Relaxed structures: SnO

In SnO, one Sn atom in 16 was replaced by Co, Mo or Cd. All runs used one cell of 32 atoms, in which the atoms and the lattice relaxed.

SnO (P4/nmm), relaxed in rev-vdW-DF2 (VASP):
{"group": "P4/nmm", "origin": 2, "cell": {"a": 3.837, "c": 4.82}, "sites": [["O", "2a", 0.25, 0.75, 0], ["Sn", "2c", 0.25, 0.25, 0.7597]]}

Co substituting for Sn in SnO (P4/nmm), 1 in 16, spin-polarized, relaxed in r2SCAN+rVV10 (our DFT code):
{"group": "I4mm", "cell": {"a": 10.698, "c": 9.481}, "sites": [["Co", "2a", 0, 0, 0.1906], ["O", "8c", 0.125, 0.125, 0.1249], ["O", "8c", 0.125, 0.125, 0.6311], ["O", "16e", 0.1243, 0.3743, 0.6251], ["Sn", "2a", 0, 0, 0.753], ["Sn", "4b", 0, 0.5, 0.2458], ["Sn", "8c", 0.2479, 0.2479, 0.2481], ["Sn", "8d", 0, 0.247, 0.5072], ["Sn", "8d", 0, 0.2502, 0.0048]]}

Co substituting for Sn in SnO (P4/nmm), 1 in 16, spin-polarized, relaxed in rVV10 (our DFT code) (doubtful):
{"group": "I4mm", "cell": {"a": 10.944, "c": 9.918}, "sites": [["Co", "2a", 0, 0, 0.1525], ["O", "8c", 0.1214, 0.1214, 0.1242], ["O", "8c", 0.1253, 0.1253, 0.6323], ["O", "16e", 0.1254, 0.3742, 0.1272], ["Sn", "2a", 0, 0, 0.7505], ["Sn", "4b", 0, 0.5, 0.2456], ["Sn", "8c", 0.2465, 0.2465, 0.247], ["Sn", "8d", 0, 0.2467, 0.5115], ["Sn", "8d", 0, 0.2532, 0.0071]]}

Mo substituting for Sn in SnO (P4/nmm), 1 in 16, spin-polarized, relaxed in r2SCAN+rVV10 (our DFT code):
{"group": "I4mm", "cell": {"a": 10.747, "c": 9.334}, "sites": [["Mo", "2a", 0, 0, 0.2113], ["O", "8c", 0.1247, 0.1247, 0.627], ["O", "8c", 0.1276, 0.1276, 0.129], ["O", "16e", 0.1238, 0.3742, 0.6252], ["Sn", "2a", 0, 0, 0.7504], ["Sn", "4b", 0, 0.5, 0.2474], ["Sn", "8c", 0.2492, 0.2492, 0.7493], ["Sn", "8d", 0, 0.2465, 0.501], ["Sn", "8d", 0, 0.2543, 0.0042]]}

Mo substituting for Sn in SnO (P4/nmm), 1 in 16, spin-polarized, relaxed in rVV10 (our DFT code):
{"group": "I4mm", "cell": {"a": 11.028, "c": 9.668}, "sites": [["Mo", "2a", 0, 0, 0.2048], ["O", "8c", 0.1246, 0.1246, 0.6261], ["O", "8c", 0.126, 0.126, 0.1309], ["O", "16e", 0.1243, 0.3743, 0.6253], ["Sn", "2a", 0, 0, 0.7471], ["Sn", "4b", 0, 0.5, 0.2455], ["Sn", "8c", 0.2491, 0.2491, 0.7471], ["Sn", "8d", 0, 0.2466, 0.5028], ["Sn", "8d", 0, 0.2551, 0.0068]]}

Cd substituting for Sn in SnO (P4/nmm), 1 in 16, relaxed in r2SCAN+rVV10 (our DFT code):
{"group": "I4mm", "cell": {"a": 10.679, "c": 9.439}, "sites": [["Cd", "2a", 0, 0, 0.2548], ["O", "8c", 0.1251, 0.1251, 0.6306], ["O", "8c", 0.1288, 0.1288, 0.1221], ["O", "16e", 0.1232, 0.3739, 0.622], ["Sn", "2a", 0, 0, 0.7537], ["Sn", "4b", 0, 0.5, 0.2424], ["Sn", "8c", 0.248, 0.248, 0.2461], ["Sn", "8d", 0, 0.2459, 0.0034], ["Sn", "8d", 0, 0.2459, 0.5054]]}

Cd substituting for Sn in SnO (P4/nmm), 1 in 16, relaxed in rVV10 (our DFT code):
{"group": "I4mm", "cell": {"a": 10.978, "c": 9.794}, "sites": [["Cd", "2a", 0, 0, 0.2421], ["O", "8c", 0.1249, 0.1249, 0.6295], ["O", "8c", 0.1288, 0.1288, 0.123], ["O", "16e", 0.1233, 0.374, 0.6228], ["Sn", "2a", 0, 0, 0.7496], ["Sn", "4b", 0, 0.5, 0.241], ["Sn", "8c", 0.2487, 0.2487, 0.244], ["Sn", "8d", 0, 0.2467, 0.508], ["Sn", "8d", 0, 0.2472, 0.0065]]}

Cd substituting for Sn in SnO (P4/nmm), 1 in 16, relaxed in rev-vdW-DF2 (VASP):
{"group": "I4mm", "cell": {"a": 10.811, "c": 9.56}, "sites": [["Cd", "2a", 0, 0, 0.252], ["O", "8c", 0.1251, 0.1251, 0.6297], ["O", "8c", 0.1288, 0.1288, 0.1222], ["O", "16e", 0.1232, 0.3741, 0.6226], ["Sn", "2a", 0, 0, 0.7524], ["Sn", "4b", 0, 0.5, 0.243], ["Sn", "8c", 0.2484, 0.2484, 0.2459], ["Sn", "8d", 0, 0.2464, 0.5054], ["Sn", "8d", 0, 0.2466, 0.004]]}
